Relaxed structures from a DFT study of interstitial W in ZrO2 (P21/c)

They can include metastable forms and reference structures, such as a clean host or a free molecule. Learned potentials proposed many of the starting structures, and made any amorphous part.

A periodic cell (O48WZr24, charge +3, net moment 1 μB), relaxed in DD-RSH-CAM:
73
Lattice="6.0144 -5.2253 -5.2696 6.0144 5.2253 -5.2696 3.4302 0 10.5104" pbc="T T T"
O 8.565 0.897 -7.155
Zr 10.162 -0.245 -6.824
Zr 7.356 -2.842 -6.385
Zr 7.34 2.363 -6.391
O 9.095 -1.743 -6.032
W 13.024 -0.215 -5.665
O 11.173 1.036 -5.448
O 6.244 -1.304 -5.151
O 6.219 3.935 -5.079
O 11.489 -1.448 -5.032
O 8.135 -3.554 -4.501
O 8.156 1.654 -4.542
Zr 9.8 -2.439 -4.155
Zr 9.757 2.861 -4.141
Zr 6.94 0.192 -3.782
Zr 11.886 0.187 -3.463
O 8.624 -0.949 -3.418
O 5.428 -3.815 -2.798
O 5.39 1.462 -2.811
O 10.407 1.41 -2.697
O 5.76 -1.26 -2.53
O 10.886 -1.365 -2.449
O 6.09 4.159 -2.107
O 7.674 0.837 -1.901
O 2.523 0.91 -1.897
O 7.793 -4.243 -1.848
O 12.854 0.9 -1.818
Zr 4.158 -0.249 -1.545
Zr 9.343 -0.244 -1.487
Zr 14.582 -0.185 -1.54
Zr 6.455 -2.705 -1.16
Zr 6.46 2.201 -1.122
O 8.231 3.446 -0.862
O 3.015 -1.726 -0.779
O 8.155 -1.687 -0.751
O 4.939 1.151 -0.152
O 10.089 1.239 -0.11
O 5.355 -1.393 0.114
O 10.53 -1.313 0.13
O 7.345 -3.701 0.654
O 7.324 1.592 0.707
O 12.426 1.677 0.767
Zr 8.996 -2.439 1.072
Zr 8.991 2.74 1.084
Zr 6.114 0.144 1.497
Zr 0.904 0.238 1.498
Zr 11.23 0.183 1.482
O 7.702 4.365 1.514
O 7.77 -1.019 1.849
O 13.059 -0.941 1.817
O 2.637 -0.89 1.851
O 9.638 -3.923 2.47
O 4.548 1.308 2.467
O 9.688 1.298 2.467
O 5.009 -1.357 2.732
O 10.135 -1.375 2.736
O 10.001 3.859 2.73
O 6.863 0.872 3.342
Zr 8.546 -0.273 3.695
Zr 3.558 -0.209 3.651
Zr 5.649 2.345 4.102
Zr 5.633 -2.816 4.208
O 7.358 3.485 4.338
O 7.331 -1.712 4.485
O 9.245 -3.987 5.087
O 4.117 1.241 5.095
O 9.238 1.239 5.076
O 4.508 -1.315 5.369
O 6.406 1.652 5.953
Zr 8.052 2.733 6.207
Zr 8.09 -2.382 6.342
Zr 5.18 0.187 6.758
O 6.853 -0.937 7.101

A periodic cell (O48WZr24, charge +2), relaxed in DD-RSH-CAM:
73
Lattice="6.0144 -5.2253 -5.2696 6.0144 5.2253 -5.2696 3.4302 0 10.5104" pbc="T T T"
O 8.641 1.008 -7.245
Zr 10.316 -0.197 -6.96
Zr 7.355 -2.82 -6.366
Zr 7.388 2.366 -6.418
O 8.95 -1.43 -5.811
O 10.969 1.305 -5.436
O 11.309 -1.202 -5.166
O 6.169 -1.293 -5.119
O 6.237 3.927 -5.142
O 8.176 -3.676 -4.617
O 8.319 1.426 -4.528
W 9.757 -0.028 -4.315
Zr 9.826 -2.618 -4.182
Zr 6.781 0.161 -3.703
Zr 12.3 0.258 -3.733
O 8.376 -1.131 -3.256
O 10.522 1.354 -2.881
O 5.406 -3.901 -2.814
O 5.329 1.323 -2.769
O 10.769 -1.193 -2.72
O 5.831 3.851 -2.554
O 5.746 -1.339 -2.48
O 7.76 -4.237 -1.934
O 2.609 1.034 -1.926
O 7.697 0.977 -1.924
O 12.924 0.959 -1.899
Zr 4.203 -0.216 -1.524
Zr 9.316 -0.228 -1.481
Zr 14.605 -0.241 -1.519
Zr 6.542 -2.824 -1.129
Zr 6.52 2.4 -1.114
O 2.986 -1.647 -0.695
O 8.129 -1.614 -0.679
O 8.15 3.591 -0.725
O 10.1 1.271 -0.166
O 4.963 1.28 -0.136
O 10.536 -1.29 0.07
O 5.372 -1.242 0.141
O 7.377 -3.536 0.679
O 12.45 1.636 0.688
O 7.314 1.661 0.718
Zr 9.016 -2.39 1.102
Zr 3.866 -2.268 1.115
Zr 9.002 2.807 1.09
Zr 0.921 0.195 1.504
Zr 6.149 0.214 1.536
Zr 11.222 0.214 1.486
O 2.581 -0.966 1.919
O 7.768 -0.966 1.907
O 12.855 -1.027 1.863
O 7.809 4.227 1.919
O 9.686 -3.899 2.489
O 4.592 1.318 2.547
O 9.69 1.317 2.476
O 4.942 -1.332 2.771
O 10.113 -1.338 2.752
O 10.137 3.862 2.766
O 6.924 0.963 3.359
Zr 8.542 -0.235 3.732
Zr 3.385 -0.223 3.762
Zr 5.661 -2.835 4.141
Zr 5.67 2.364 4.169
O 7.284 -1.661 4.514
O 7.3 3.569 4.5
O 9.256 -3.949 5.092
O 4.099 1.276 5.132
O 9.303 1.276 5.125
O 4.505 -1.284 5.391
O 6.458 1.621 5.93
Zr 8.06 -2.408 6.35
Zr 8.106 2.813 6.323
Zr 5.211 0.218 6.775
O 6.855 -0.962 7.159

A periodic cell (O48WZr24, charge +1, net moment 1 μB), relaxed in DD-RSH-CAM:
73
Lattice="6.0144 -5.2253 -5.2696 6.0144 5.2253 -5.2696 3.4302 0 10.5104" pbc="T T T"
O 8.612 1.004 -7.218
Zr 10.336 -0.184 -6.999
Zr 7.371 -2.812 -6.364
Zr 7.374 2.385 -6.403
O 8.952 -1.471 -5.886
O 10.957 1.354 -5.505
O 6.186 -1.293 -5.114
O 11.273 -1.186 -5.121
O 6.253 3.941 -5.149
O 8.186 -3.631 -4.589
W 9.619 0.08 -4.515
O 8.18 1.638 -4.442
Zr 9.852 -2.55 -4.146
Zr 6.853 0.154 -3.697
Zr 12.208 0.222 -3.72
O 8.451 -1.156 -3.269
O 10.468 1.296 -2.921
O 5.427 -3.891 -2.848
O 5.355 1.321 -2.766
O 5.859 3.836 -2.555
O 10.928 -1.378 -2.459
O 5.758 -1.349 -2.479
O 7.743 -4.269 -1.905
O 7.705 0.893 -1.868
O 12.871 0.923 -1.874
O 2.597 1.009 -1.907
Zr 9.393 -0.283 -1.481
Zr 4.225 -0.204 -1.528
Zr 14.59 -0.238 -1.529
Zr 6.538 -2.831 -1.128
Zr 6.533 2.365 -1.135
O 8.171 3.554 -0.758
O 8.17 -1.67 -0.704
O 3.004 -1.639 -0.726
O 10.109 1.261 -0.18
O 4.961 1.298 -0.144
O 10.518 -1.289 0.143
O 5.384 -1.218 0.131
O 7.311 -3.538 0.73
O 7.295 1.688 0.74
O 12.438 1.667 0.717
Zr 8.99 -2.405 1.12
Zr 3.855 -2.268 1.1
Zr 8.991 2.821 1.088
Zr 0.942 0.205 1.488
Zr 6.134 0.218 1.528
Zr 11.214 0.218 1.495
O 12.876 -0.992 1.812
O 2.615 -0.915 1.897
O 7.77 -0.948 1.886
O 7.803 4.258 1.888
O 9.678 -3.898 2.485
O 4.562 1.276 2.527
O 9.671 1.328 2.466
O 4.948 -1.368 2.768
O 10.103 -1.334 2.767
O 10.126 3.872 2.758
O 6.895 0.933 3.374
Zr 8.546 -0.226 3.734
Zr 3.393 -0.222 3.755
Zr 5.663 -2.833 4.153
Zr 5.663 2.374 4.154
O 7.303 -1.68 4.497
O 7.346 3.529 4.483
O 9.26 -3.949 5.08
O 4.093 1.27 5.133
O 9.275 1.267 5.102
O 4.512 -1.283 5.39
O 6.452 1.646 5.982
Zr 8.077 -2.397 6.348
Zr 8.124 2.803 6.321
Zr 5.218 0.229 6.776
O 6.876 -0.942 7.138

A periodic cell (O48WZr24), relaxed in DD-RSH-CAM:
73
Lattice="6.0144 -5.2253 -5.2696 6.0144 5.2253 -5.2696 3.4302 0 10.5104" pbc="T T T"
O 8.597 1.024 -7.258
Zr 10.305 -0.156 -6.989
Zr 7.377 -2.809 -6.356
Zr 7.375 2.384 -6.4
O 8.945 -1.467 -5.894
O 10.938 1.371 -5.51
O 6.182 -1.297 -5.122
O 11.269 -1.187 -5.147
O 6.264 3.949 -5.145
O 8.19 -3.617 -4.579
W 9.608 0.093 -4.51
O 8.165 1.675 -4.452
Zr 9.875 -2.515 -4.124
Zr 6.882 0.148 -3.695
Zr 12.147 0.182 -3.687
O 8.425 -1.195 -3.276
O 5.426 -3.884 -2.851
O 10.474 1.363 -2.893
O 5.356 1.328 -2.757
O 5.85 3.848 -2.554
O 5.751 -1.35 -2.475
O 11.052 -1.441 -2.402
O 7.738 -4.277 -1.896
O 7.706 0.885 -1.865
O 2.592 1 -1.896
O 12.863 0.903 -1.85
Zr 9.432 -0.294 -1.588
Zr 4.234 -0.201 -1.528
Zr 14.586 -0.241 -1.531
Zr 6.541 -2.83 -1.115
Zr 6.527 2.365 -1.143
O 8.177 3.542 -0.771
O 8.185 -1.686 -0.724
O 3.009 -1.634 -0.736
O 10.11 1.25 -0.192
O 4.958 1.302 -0.142
O 10.522 -1.301 0.135
O 5.388 -1.208 0.132
O 7.281 -3.54 0.749
O 7.281 1.7 0.744
O 12.434 1.673 0.709
Zr 8.972 -2.404 1.103
Zr 3.856 -2.265 1.096
Zr 8.985 2.818 1.083
Zr 0.946 0.218 1.489
Zr 6.126 0.223 1.53
Zr 11.198 0.215 1.468
O 12.874 -0.982 1.801
O 2.617 -0.906 1.895
O 7.766 -0.944 1.877
O 7.81 4.25 1.889
O 9.674 -3.896 2.488
O 4.557 1.269 2.539
O 9.657 1.327 2.455
O 4.956 -1.342 2.769
O 10.102 -1.334 2.759
O 10.132 3.873 2.758
O 6.9 0.918 3.379
Zr 8.554 -0.231 3.732
Zr 3.393 -0.222 3.752
Zr 5.652 -2.836 4.146
Zr 5.676 2.347 4.183
O 7.305 -1.685 4.487
O 7.375 3.508 4.493
O 9.26 -3.949 5.082
O 4.091 1.254 5.148
O 9.275 1.263 5.096
O 4.512 -1.288 5.389
O 6.462 1.64 6.018
Zr 8.075 -2.394 6.346
Zr 8.137 2.811 6.335
Zr 5.21 0.226 6.789
O 6.874 -0.941 7.135

A periodic cell (O48WZr24, charge +3, net moment 1 μB), relaxed in HSE06:
73
Lattice="6.0144 -5.2253 -5.2696 6.0144 5.2253 -5.2696 3.4302 0 10.5104" pbc="T T T"
O 8.538 1.003 -7.116
Zr 10.211 -0.145 -6.786
Zr 7.325 -2.74 -6.374
Zr 7.315 2.439 -6.359
O 9.011 -1.616 -6.02
O 10.948 1.379 -5.392
O 6.247 -1.237 -5.188
O 11.399 -1.159 -5.148
O 6.204 3.986 -5.122
O 8.149 1.709 -4.516
O 8.085 -3.44 -4.414
Zr 9.868 -2.207 -4.171
Zr 9.869 2.706 -4.127
Zr 6.973 0.242 -3.802
Zr 6.741 -5.014 -3.665
Zr 12.15 0.246 -3.738
O 8.665 -0.82 -3.411
O 5.429 1.372 -2.833
O 5.281 -3.86 -2.741
O 10.544 1.268 -2.744
O 5.928 -1.408 -2.602
O 10.955 -1.456 -2.493
O 5.765 3.916 -2.49
O 12.878 0.909 -1.85
O 7.657 -4.348 -1.846
Zr 4.442 -0.189 -1.831
O 7.681 0.922 -1.844
Zr 9.387 -0.193 -1.506
Zr 14.578 -0.185 -1.538
O 2.597 0.847 -1.527
Zr 6.55 -2.857 -1.14
Zr 6.515 2.441 -1.131
O 8.18 -1.678 -0.77
O 8.201 3.533 -0.806
O 2.966 -1.527 -0.685
O 4.824 1.438 -0.247
O 10.059 1.304 -0.125
O 10.527 -1.235 0.133
O 5.163 -1.046 0.139
W 3.292 0.213 0.38
O 7.266 -3.469 0.79
O 12.404 1.738 0.761
O 7.209 1.77 0.772
Zr 8.987 -2.365 1.099
Zr 8.97 2.841 1.097
Zr 6.149 0.243 1.535
Zr 11.198 0.273 1.527
O 2.512 -0.981 1.828
O 7.772 -0.873 1.84
O 12.902 -0.849 1.851
O 7.802 4.345 1.851
O 4.204 1.074 2.106
O 9.733 -3.858 2.501
O 9.6 1.376 2.499
O 10.079 -1.3 2.743
O 10.129 3.919 2.741
O 4.897 -1.402 2.763
O 6.679 0.915 3.426
Zr 8.523 -0.18 3.737
Zr 3.393 -0.237 3.756
Zr 5.639 -2.84 4.151
Zr 5.68 2.49 4.28
O 7.341 -1.701 4.427
O 7.349 3.544 4.506
O 9.218 -3.914 5.13
O 4.07 1.291 5.074
O 9.202 1.312 5.103
O 4.511 -1.239 5.391
O 6.363 1.761 6.173
Zr 8.11 -2.41 6.282
Zr 8.091 2.879 6.385
Zr 5.165 0.186 6.761
O 6.91 -0.88 7.014

A periodic cell (O48WZr24, charge +4), relaxed in DD-RSH-CAM:
73
Lattice="6.0144 -5.2253 -5.2696 6.0144 5.2253 -5.2696 3.4302 0 10.5104" pbc="T T T"
Zr 10.6 -0.305 -6.985
O 8.384 0.796 -6.937
Zr 7.343 -2.844 -6.428
O 9.146 -1.73 -6.141
O 6.686 -1.021 -5.274
W 8.599 0 -5.274
O 10.505 1.015 -5.276
O 11.49 -1.35 -5.203
O 6.226 4.026 -5.2
O 8.191 -3.449 -4.493
O 8.054 1.73 -4.41
Zr 9.994 -2.585 -4.178
Zr 9.857 2.842 -4.123
Zr 12.063 0.173 -3.714
O 8.813 -0.802 -3.614
Zr 6.604 0.303 -3.569
O 5.411 -3.894 -2.726
O 5.21 1.41 -2.668
O 10.513 1.353 -2.712
O 5.776 -1.331 -2.555
O 5.978 3.812 -2.615
O 10.952 -1.37 -2.534
O 7.704 -4.35 -1.871
O 7.662 0.814 -1.873
O 12.834 0.936 -1.863
O 2.479 0.857 -1.811
Zr 14.517 -0.149 -1.569
Zr 4.147 -0.258 -1.495
Zr 9.471 -0.165 -1.523
Zr 6.598 -2.772 -1.144
Zr 6.558 2.362 -1.068
O 8.24 -1.734 -0.904
O 2.995 -1.779 -0.79
O 8.257 3.462 -0.818
O 4.96 1.197 -0.083
O 10.131 1.26 -0.131
O 5.35 -1.367 0.088
O 10.5 -1.261 0.091
O 7.118 -3.505 0.704
O 7.293 1.677 0.777
O 12.392 1.733 0.863
Zr 8.966 -2.433 1.064
Zr 8.961 2.848 1.081
Zr 6.114 0.148 1.528
Zr 11.161 0.164 1.482
Zr 1.023 0.255 1.484
O 2.693 -0.859 1.799
O 7.796 -0.938 1.821
O 12.969 -0.815 1.832
O 7.755 4.343 1.832
O 9.628 -3.872 2.469
O 4.558 1.295 2.518
O 9.678 1.368 2.493
O 10.117 -1.354 2.671
O 10.058 3.928 2.712
O 4.989 -1.354 2.759
O 6.861 0.881 3.397
Zr 3.401 -0.229 3.74
Zr 8.567 -0.175 3.673
Zr 5.654 2.376 4.148
Zr 10.636 2.582 4.137
Zr 5.651 -2.794 4.166
O 7.496 -1.722 4.523
O 7.323 3.546 4.451
O 9.267 -3.86 5.14
O 4.057 1.269 5.118
O 9.139 1.349 5.162
O 4.545 -1.271 5.38
O 6.36 1.761 6.046
Zr 8.058 2.863 6.297
Zr 8.021 -2.454 6.371
Zr 5.202 0.227 6.758
O 6.915 -0.875 7.099

A periodic cell (O48WZr24, charge +5, atomic moments summing to 0.9 μB), relaxed in r2SCAN:
73
Lattice="6.0144 -5.2253 -5.2696 6.0144 5.2253 -5.2696 3.4302 0 10.5104" pbc="T T T"
O 8.498 0.895 -7.122
Zr 10.161 -0.204 -6.719
O 9.021 -1.726 -6.058
O 10.902 1.282 -5.345
O 6.227 -1.316 -5.172
O 11.389 -1.279 -5.147
O 6.372 3.886 -5.014
O 8.164 -3.712 -4.595
O 8.161 1.701 -4.542
Zr 9.873 -2.41 -4.174
Zr 9.873 2.757 -4.141
Zr 6.996 0.203 -3.783
Zr 12.073 0.212 -3.78
O 8.654 -0.947 -3.47
Zr 6.652 -4.978 -3.335
O 10.502 1.333 -2.764
O 5.386 1.36 -2.789
O 5.208 -3.759 -2.647
O 5.919 -1.333 -2.567
O 11.013 -1.342 -2.546
O 5.72 3.898 -2.436
O 7.677 0.87 -1.878
O 12.802 0.919 -1.871
O 7.675 -4.314 -1.76
Zr 4.535 -0.164 -1.652
O 2.576 0.919 -1.726
Zr 9.41 -0.226 -1.559
Zr 14.416 -0.184 -1.58
Zr 6.501 2.396 -1.141
Zr 6.494 -2.763 -1.02
O 8.229 3.494 -0.965
O 8.217 -1.711 -0.812
O 3.049 -1.601 -0.803
W 1.85 -0.19 -0.312
O 4.916 1.257 -0.151
O 10.055 1.282 -0.16
O 5.377 -1.277 0.074
O 10.557 -1.255 0.083
O 7.204 1.744 0.745
O 12.416 1.729 0.741
O 7.237 -3.471 0.825
Zr 8.893 2.778 0.959
Zr 8.953 -2.342 1.087
O 2.562 -0.774 1.5
Zr 6.014 0.224 1.508
Zr 11.201 0.244 1.455
O 7.719 -0.856 1.802
O 12.928 -0.847 1.809
O 7.914 4.381 1.787
O 9.696 -3.772 2.489
O 4.429 1.345 2.508
O 9.613 1.492 2.461
O 4.858 -1.324 2.725
O 10.061 -1.203 2.697
O 6.758 0.921 3.402
Zr 8.43 -0.184 3.694
Zr 3.431 -0.145 3.768
Zr 5.588 -2.81 4.137
Zr 10.687 -2.615 4.076
Zr 10.685 2.253 4.108
Zr 5.6 2.437 4.143
O 7.32 -1.712 4.438
O 7.397 3.477 4.462
O 9.426 -4.148 5.098
O 9.19 1.238 5.117
O 4.053 1.284 5.136
O 4.508 -1.252 5.432
O 6.361 1.745 6.105
Zr 8.025 -2.321 6.35
Zr 8.032 2.828 6.372
Zr 5.155 0.253 6.759
O 6.941 -0.831 7.105
O 4.351 -1.025 8.429

A periodic cell (O48WZr24, charge +3, atomic moments summing to 0.9 μB), relaxed in r2SCAN:
73
Lattice="6.0144 -5.2253 -5.2696 6.0144 5.2253 -5.2696 3.4302 0 10.5104" pbc="T T T"
Zr 10.46 -0.19 -7.1
O 8.6 0.841 -6.801
Zr 7.309 -2.784 -6.358
Zr 7.322 2.486 -6.382
O 8.983 -1.531 -5.963
O 10.84 1.431 -5.507
O 6.259 3.989 -5.196
O 6.215 -1.24 -5.126
O 11.197 -1.063 -5.146
W 9.294 0.211 -4.892
O 8.139 -3.507 -4.502
O 8.079 1.794 -4.407
Zr 9.873 -2.523 -4.123
Zr 6.742 0.214 -3.665
Zr 12.16 0.241 -3.741
O 8.526 -0.986 -3.436
O 10.211 1.08 -3.147
O 5.423 -3.845 -2.825
O 5.269 1.372 -2.733
O 5.94 3.818 -2.608
O 10.927 -1.396 -2.519
O 5.77 -1.308 -2.494
O 7.671 -4.32 -1.825
O 7.646 0.869 -1.826
O 12.681 0.889 -1.824
O 2.515 0.994 -1.832
Zr 9.413 -0.229 -1.508
Zr 14.535 -0.176 -1.534
Zr 4.198 -0.145 -1.513
Zr 6.514 -2.781 -1.13
Zr 6.537 2.379 -1.13
O 8.214 -1.703 -0.818
O 3.007 -1.632 -0.768
O 8.192 3.531 -0.787
O 10.071 1.295 -0.183
O 4.922 1.363 -0.115
O 5.399 -1.166 0.11
O 10.542 -1.239 0.111
O 7.199 -3.433 0.795
O 7.246 1.779 0.815
O 12.363 1.779 0.918
Zr 8.975 -2.384 1.101
Zr 3.859 -2.217 1.099
Zr 8.99 2.856 1.101
Zr 0.953 0.238 1.468
Zr 6.129 0.24 1.533
Zr 11.179 0.189 1.492
O 12.936 -0.865 1.726
O 7.817 -0.86 1.831
O 2.662 -0.809 1.842
O 7.79 4.369 1.817
O 9.589 -3.848 2.511
O 4.518 1.269 2.537
O 9.716 1.367 2.508
O 10.142 -1.308 2.734
O 10.093 3.928 2.734
O 4.96 -1.45 2.764
O 6.85 0.891 3.442
Zr 8.567 -0.183 3.733
Zr 3.376 -0.191 3.766
Zr 5.635 2.39 4.149
Zr 5.675 -2.742 4.265
O 7.355 3.506 4.405
O 7.363 -1.703 4.481
O 9.187 -3.915 5.113
O 9.209 1.311 5.135
O 4.032 1.304 5.152
O 4.526 -1.233 5.392
O 6.378 1.756 6.048
Zr 8.113 2.815 6.285
Zr 8.091 -2.349 6.382
Zr 5.179 0.272 6.794
O 6.898 -0.833 7.099
